Relaxed structures: Cr2WMoN4

Biaxial strain was applied to Cr2WMoN4 in the (0001) plane. Positive strain is tensile. The atoms and the rest of the lattice relaxed, so that the only stress is the imposed one.

Cr2WMoN4 (P3m1), relaxed in PBE (VASP):
{"group": "P3m1", "cell": {"a": 2.799, "c": 10.896}, "sites": [["Cr", "1a", 0, 0, 0.2592], ["Cr", "1a", 0, 0, 0.4893], ["Mo", "1a", 0, 0, 0.01], ["N", "1b", "1/3", "2/3", 0.1426], ["N", "1b", "1/3", "2/3", 0.3766], ["N", "1c", "2/3", "1/3", 0.6149], ["N", "1c", "2/3", "1/3", 0.8668], ["W", "1a", 0, 0, 0.7406]]}

Cr2WMoN4 (P3m1), -1% biaxial strain in the (0001) plane, relaxed in PBE (VASP):
{"group": "P3m1", "cell": {"a": 2.771, "c": 10.95}, "sites": [["Cr", "1a", 0, 0, 0.2592], ["Cr", "1a", 0, 0, 0.4893], ["Mo", "1a", 0, 0, 0.0099], ["N", "1b", "1/3", "2/3", 0.1431], ["N", "1b", "1/3", "2/3", 0.3763], ["N", "1c", "2/3", "1/3", 0.6144], ["N", "1c", "2/3", "1/3", 0.8671], ["W", "1a", 0, 0, 0.7406]]}

Cr2WMoN4 (P3m1), -2% biaxial strain in the (0001) plane, relaxed in PBE (VASP):
{"group": "P3m1", "cell": {"a": 2.743, "c": 11.004}, "sites": [["Cr", "1a", 0, 0, 0.2591], ["Cr", "1a", 0, 0, 0.4893], ["Mo", "1a", 0, 0, 0.0099], ["N", "1b", "1/3", "2/3", 0.1436], ["N", "1b", "1/3", "2/3", 0.376], ["N", "1c", "2/3", "1/3", 0.614], ["N", "1c", "2/3", "1/3", 0.8675], ["W", "1a", 0, 0, 0.7405]]}

Cr2WMoN4 (P3m1), -3% biaxial strain in the (0001) plane, relaxed in PBE (VASP):
{"group": "P3m1", "cell": {"a": 2.715, "c": 11.059}, "sites": [["Cr", "1a", 0, 0, 0.2591], ["Cr", "1a", 0, 0, 0.4892], ["Mo", "1a", 0, 0, 0.0098], ["N", "1b", "1/3", "2/3", 0.144], ["N", "1b", "1/3", "2/3", 0.3757], ["N", "1c", "2/3", "1/3", 0.6136], ["N", "1c", "2/3", "1/3", 0.868], ["W", "1a", 0, 0, 0.7406]]}

Cr2WMoN4 (P3m1), -3% biaxial strain in the (0001) plane, other dimensions held, relaxed in PBE (VASP):
{"group": "P3m1", "cell": {"a": 2.715, "c": 10.896}, "sites": [["Cr", "1a", 0, 0, 0.2593], ["Cr", "1a", 0, 0, 0.4896], ["Mo", "1a", 0, 0, 0.0098], ["N", "1b", "1/3", "2/3", 0.1441], ["N", "1b", "1/3", "2/3", 0.3756], ["N", "1c", "2/3", "1/3", 0.6127], ["N", "1c", "2/3", "1/3", 0.8684], ["W", "1a", 0, 0, 0.7405]]}
